Computed properties of ZrRhCuIn (F-43m)

The starting structure is a calculated one from the Open Quantum Materials Database.

How was it computed?
The geometry is from r2SCAN (VASP, 500 eV cutoff) under symmetry constraints. Single-point runs followed with the hybrid HSE06 (VASP) and RPA@r2SCAN (VASP). Values from PBEsol (VASP) follow a separate relaxation.

Computing times, on virtual CPUs of a shared Intel Xeon server
Method | k-points | One run
r2SCAN (VASP) | 9×9×9 | not given
r2SCAN (GPAW) | 9×9×9 | 2.7 min on 2 CPUs
PBEsol (VASP) | 9×9×9 | not given
MGGAC (VASP) | 9×9×9 | not given
TPSS (VASP) | 9×9×9 | not given
HSE06 (VASP) | 8×8×8 | not given
RPA@r2SCAN (VASP) | n/a | not given
One run is the wall time to compute the 4-atom cell from scratch, at fixed geometry with those k-points, plus any analysis of its bands, orbitals and charges, which differs between methods. HSE06 (VASP) takes its exact exchange from every second k-point along each axis. The RPA's time for a cell covers about twenty starts of its program, on the primitive cell and several k-meshes, which count as one run.

The RPA's numerical error is about 5 meV per atom in a crystal with a clear gap and 15 in one without, or at times three times that, so it doesn't resolve smaller differences. The Fermi velocity is from interpolated bands, which at times puts it 10 to 20% too low. HSE06 tends to make a metal's bands too wide and its moments too large, so a GGA is often nearer to measurement. The density of states is a broadened average over interpolated bands, and can be 20% or more from the value at the Fermi level itself.

Where are the atoms?
The crystal is cubic (F-43m). Its primitive cell in extended XYZ format, in Å:
4
Lattice="0 3.2274 3.2274 3.2274 0 3.2274 3.2274 3.2274 0" pbc="T T T"
Cu 1.614 1.614 1.614
Zr 0 0 0
Rh 4.841 4.841 4.841
In 3.227 3.227 3.227

What does the calculation predict?
Formation energy (eV/atom): r2SCAN gives −0.520, PBEsol gives −0.468, RPA@r2SCAN gives −0.499
Volume per atom (Å³): r2SCAN gives 16.81, PBEsol gives 16.46
Density of states at E_F (states/eV per atom): r2SCAN gives 0.68, HSE06 gives 0.57, PBEsol gives 0.73
Mean Fermi velocity (10⁵ m/s): r2SCAN gives 3.8, HSE06 gives 4.7, PBEsol gives 3.5

It has no band gap in r2SCAN, and the states at the Fermi level are mainly Zr d and Rh d. It has none in HSE06 either.

What is known of its stability?
At 0 K, the machine-learned potential PET-OMat-S finds no imaginary vibration in a supercell of 32 atoms.